Magnetic moments of MnV3O6F2 (Amm2)

The starting structure is that of V2O3F (Amm2), with the V on one of its sites replaced by Mn.

VASP relaxed the atoms and the lattice in PBE+U, with PBE PAW potentials (O, F, V_pv, Mn_pv), a 520 eV cutoff, Gaussian smearing of 0.05 eV, U = 3.25 eV on V d, U = 3.9 eV on Mn d and 2×5×5 k-points along the computed cell's own vectors. r2SCAN was run once at that geometry, with no U, from the same starting spins. The spins are collinear and spin–orbit coupling is left out, so no moment has an orbital part. An atom's moment is the part within a sphere round it, so the atoms' moments needn't add up to the cell's. In a test, such moments on V to Ni lay typically 0.2 to 0.4 μB from measured ordered moments. In a test, a search of spin orders like the one below ended with antiparallel spins for three in four known antiferromagnets, and with parallel ones for seven in eight ferromagnets.

Computing times, on virtual CPUs of a shared server
Method | k-points | Work | Runs | Total CPU time
PBE+U (VASP) | 2×5×5 | 1 cell of 24 atoms, relaxed | 7 | 9.2 h
r2SCAN (VASP) | 2×5×5 | 1 cell of 24 atoms, fixed geometry | 1 | 3.2 h
A total includes any relaxation, mostly from another method's geometry, and further runs for band edges, spin states, other properties or references, whose cells and meshes can differ.

In a metal, r2SCAN tends to overstate moments. The PBE+U formation energy is against the pure elements, each relaxed by the same method but with no U on V or Mn. It includes the fitted corrections of Wang et al. (2021) that the Materials Project uses: −0.687 eV for each O, −0.462 eV for each F, −1.700 eV for each V and −1.668 eV for each Mn. In a test on known compounds, such values lay typically 0.05 eV per atom from measured enthalpies, and over 0.18 in one case of ten. It doesn't show whether the crystal is stable against other compounds.

Property | Method and value
Net spin moment of the 24-atom cell | PBE+U gives 16.00 μB, r2SCAN gives 16.00 μB
Formation energy | PBE+U gives −2.548 eV/atom
Volume | PBE+U gives 10.89 Å³ per atom

In PBE+U the state given has parallel spins, and no gap or one of under 0.1 eV. Its spins started with sizes of 3 μB on V and 5 μB on Mn. The crystal was first relaxed from a start with parallel spins, and two other patterns of signs were then tried at that geometry. The first state is the one given. The nearest other had antiparallel spins that don't cancel, with a net moment of 0.82 μB for this cell, and lay 53 meV per atom of Mn or V above it. An order that wasn't tried may lie lower. The relaxation kept the symmetry of the atoms and their starting spins. Any distortions of under 0.02 Å were then averaged out.

The crystal is orthorhombic, Amm2 (No. 38), with a = 12.288 Å, b = 6.339 Å, c = 6.713 Å. These and the sites are of the conventional cell, and the computed one has 24 atoms.

Element | Site | Position | Spin moment in PBE+U (μB) | Spin moment in r2SCAN (μB)
O | 4c | 0.2470, 0, 0.8061 | −0.10 | −0.10
O | 2a | 0, 0, 0.8130 | −0.06 | −0.08
O | 8f | 0.3747, 0.1924, 0.4905 | −0.10 | −0.07
O | 8f | 0.1265, 0.2934, 0.0100 | −0.09 | −0.10
O | 2b | 1/2, 0, 0.1843 | −0.11 | −0.08
F | 2b | 1/2, 0, 0.7673 | 0.05 | 0.08
F | 4c | 0.2413, 0, 0.2119 | 0.02 | 0.03
F | 2a | 0, 0, 0.2036 | 0.00 | 0.00
V | 4c | 0.1251, 0, 0.9880 | 1.21 | 1.34
V | 2b | 1/2, 0, 0.4542 | 1.21 | 1.22
V | 2a | 0, 0, 0.5217 | 1.85 | 1.71
V | 4c | 0.2535, 0, 0.5292 | 1.42 | 1.35
Mn | 4c | 0.3753, 0, 0.9919 | 4.08 | 3.95